Orthorhombic Ni2CuIn from first principles

This crystal was derived from Ni2CuSn (Amm2; itself made from Ni3Sn by substitution) by replacing Sn by In.

We optimised the atoms and lattice with plane-wave PBEsol in VASP, keeping the symmetry. For comparison we relaxed it with the machine-learned potential PET-OMat-S.

Computing times, on virtual CPUs of a shared server
Method | k-points | One run
PBEsol (VASP) | 8×8×8 | 3.2 min on 2 CPUs
LAK (VASP) | 8×8×8 | 4.7 min on 12 CPUs
PET-OMat-S | n/a | under 1 s on 1 CPU
One run is the wall time to compute the 8-atom cell from scratch, at fixed geometry with those k-points, plus any analysis of its bands, orbitals and charges, which differs between methods.

The density of states is a broadened average over interpolated bands, and can be 20% or more from the value at the Fermi level itself. The properties listed below are for a state with no moment on Ni.

The crystal is orthorhombic (Amm2). Its primitive cell in JSON:
{"lattice_angstrom": [[4.2295, 0.0, 0.0], [0.0, 2.6297, 4.6032], [0.0, -2.6297, 4.6032]], "species": ["Ni", "Ni", "Ni", "Ni", "Cu", "Cu", "In", "In"], "fractional": [[0.0, 0.8393, 0.8393], [0.0, 0.314, 0.841], [0.5, 0.1605, 0.1605], [0.0, 0.841, 0.314], [0.5, 0.158, 0.69], [0.5, 0.69, 0.158], [0.5, 0.6674, 0.6674], [0.0, 0.3299, 0.3299]]}

Property | PBEsol | PET-OMat-S
Formation energy (eV/atom) | −0.093 | −0.061
Volume per atom (Å³) | 12.80 | 13.34
Bulk modulus (GPa) | n/a | 141
Density of states at E_F (states/eV per atom) | 0.47 | n/a

It has no band gap in PBEsol, and the states at the Fermi level are mainly Ni d.

At 0 K, PET-OMat-S finds no imaginary vibration in a supercell of 64 atoms.